Relaxed structures: GaAlB2N4

One point defect at a time was put into GaAlB2N4: Al-on-B antisite (4-fold site); N vacancy (next to 4 B); B-on-Ga antisite. The perfect cell has 32 atoms. Its lattice was held, and the atoms relaxed.

GaAlB2N4 (P3m1), relaxed in LDA (VASP):
{"group": "P3m1", "cell": {"a": 2.839, "c": 9.409}, "sites": [["Al", "1b", "1/3", "2/3", 0.5157], ["B", "1b", "1/3", "2/3", 0.99], ["B", "1c", "2/3", "1/3", 0.7707], ["Ga", "1c", "2/3", "1/3", 0.2371], ["N", "1b", "1/3", "2/3", 0.1496], ["N", "1b", "1/3", "2/3", 0.7154], ["N", "1c", "2/3", "1/3", 0.4375], ["N", "1c", "2/3", "1/3", 0.9339]]}

A neutral Al-on-B antisite (4-fold site) in GaAlB2N4 (P3m1), 32-atom cell, relaxed in LDA (VASP):
{"group": "P3m1", "cell": {"a": 5.677, "c": 9.409}, "sites": [["Al", "1a", 0, 0, 0.7628], ["Al", "1b", "1/3", "2/3", 0.5157], ["Al", "3d", 0.3401, 0.17, 0.5125], ["B", "1b", "1/3", "2/3", 0.9872], ["B", "3d", 0.3308, 0.1654, 0.995], ["B", "3d", 0.5068, 0.0137, 0.7686], ["Ga", "1a", 0, 0, 0.2401], ["Ga", "3d", 0.0029, 0.5014, 0.2369], ["N", "1a", 0, 0, 0.4431], ["N", "1a", 0, 0, 0.9524], ["N", "1b", "1/3", "2/3", 0.1471], ["N", "1b", "1/3", "2/3", 0.7132], ["N", "3d", 0.0027, 0.5013, 0.4353], ["N", "3d", 0.3347, 0.1674, 0.154], ["N", "3d", 0.3645, 0.1822, 0.7099], ["N", "3d", 0.5005, 0.001, 0.9339]]}

A neutral N vacancy (next to 4 B) in GaAlB2N4 (P3m1), 32-atom cell, relaxed in LDA (VASP):
31
Lattice="5.6772 0 0 -2.8386 4.9166 0 0 0 9.409" pbc="T T T"
N 1.431 0.835 1.372
N 4.236 0.83 1.366
N -0.012 3.282 1.435
N 2.829 3.257 1.372
Ga 5.671 0.001 2.139
Ga 2.832 0.019 2.272
Ga 1.419 2.456 2.274
Ga 4.237 2.451 2.272
N 5.662 0.007 4.059
N 2.823 0 4.151
N 1.399 2.468 4.153
N 4.248 2.469 4.151
Al 1.391 0.818 4.863
Al 4.255 0.819 4.86
Al -0.015 3.284 4.891
Al 2.824 3.3 4.863
N 4.241 0.827 6.749
N 1.393 0.825 6.756
N -0.019 3.287 6.769
N 2.819 3.295 6.756
B 2.819 0.016 7.25
B 4.233 2.465 7.25
B 5.648 0.015 7.32
B 1.413 2.46 7.252
N 2.826 0.039 8.786
N 1.441 2.444 8.787
N 4.216 2.447 8.786
B 4.04 0.943 9.331
B 1.642 0.957 9.344
B 2.83 3.013 9.344
B -0.015 3.284 9.357

A neutral B-on-Ga antisite in GaAlB2N4 (P3m1), 32-atom cell, relaxed in LDA (VASP):
{"group": "P3m1", "cell": {"a": 5.677, "c": 9.409}, "sites": [["Al", "1c", "2/3", "1/3", 0.5186], ["Al", "3d", 0.1712, 0.3423, 0.5073], ["B", "1b", "1/3", "2/3", 0.2222], ["B", "1b", "1/3", "2/3", 0.7696], ["B", "1c", "2/3", "1/3", 0.9922], ["B", "3d", 0.1714, 0.3429, 0.9952], ["B", "3d", 0.3341, 0.1671, 0.7716], ["Ga", "3d", 0.3335, 0.1668, 0.2384], ["N", "1b", "1/3", "2/3", 0.4049], ["N", "1b", "1/3", "2/3", 0.9351], ["N", "1c", "2/3", "1/3", 0.151], ["N", "1c", "2/3", "1/3", 0.7189], ["N", "3d", 0.1689, 0.3377, 0.7135], ["N", "3d", 0.1848, 0.3695, 0.1598], ["N", "3d", 0.3323, 0.1662, 0.9378], ["N", "3d", 0.3354, 0.1677, 0.4389]]}
